Computed properties of Hg6Se3TeS2 (P2)

Hg6Se3TeS2 was built from Zn2SeTe (P2; itself made from HgTe by substitution) by replacing 66.7% of the Te by S in an ordered pattern, then replacing Zn by Hg.

r2SCAN: meta-GGA DFT (our DFT code), gave the structure
HSE06@PBE: hybrid DFT (GPAW), at the r2SCAN geometry
PBEsol: plane-wave DFT (our DFT code), relaxed for itself
PET-OMat-S: machine-learned potential, relaxed for itself

Computing times, on virtual CPUs of a shared Intel Xeon (Granite Rapids) server
Method | k-points | One run
r2SCAN (our DFT code) | 3×6×3 | 3.3 min on 2 CPUs
r2SCAN (GPAW) | 3×6×3 | not given
PBEsol (our DFT code) | 3×6×3 | 3.3 min on 1 CPU
HSE06@PBE (GPAW) | 2×3×2 | not given
PET-OMat-S | n/a | under 1 s on 1 CPU
One run is the wall time to compute the 12-atom cell from scratch, at fixed geometry with those k-points, plus any analysis of its bands, orbitals and charges, which differs between methods.

Spin-orbit coupling is left out of the properties listed below, though the crystal holds Hg and Te. The formation energy's elemental references include the S8 molecule.

The crystal is monoclinic (P2). Its primitive cell in fractional coordinates:
a, b, c = 7.567, 4.39, 10.008 Å; α, β, γ = 90°, 97.43°, 90°
Hg 0.8156 0.2316 0.8355
Hg 0 0.3397 0.5
Hg 0.6966 0.7122 0.1783
Hg 0.3034 0.7122 0.8217
Hg 0.5 0.8902 0.5
Hg 0.1844 0.2316 0.1645
Se 0 0.5885 0
Se 0.7768 0.8093 0.6604
Se 0.2232 0.8093 0.3396
S 0.74 0.2963 0.3392
S 0.26 0.2963 0.6608
Te 0.5 0.0829 0

Band gap (eV): r2SCAN gives 0.89, HSE06@PBE gives 1.16, PBEsol gives 0.32
Formation energy (eV/atom): r2SCAN gives −0.194, PBEsol gives −0.140, PET-OMat-S gives −0.107
Volume per atom (Å³): r2SCAN gives 27.47, PBEsol gives 25.66, PET-OMat-S gives 28.60
Harmonic-mean electron mass (m_e): r2SCAN gives 0.365, PBEsol gives 0.304
Harmonic-mean hole mass (m_e): r2SCAN gives 0.86, PBEsol gives 0.64

In r2SCAN the gap is nearly direct; the valence edge is mainly Se p and Te p.

At 0 K, PET-OMat-S finds a vibration that is very soft or unstable.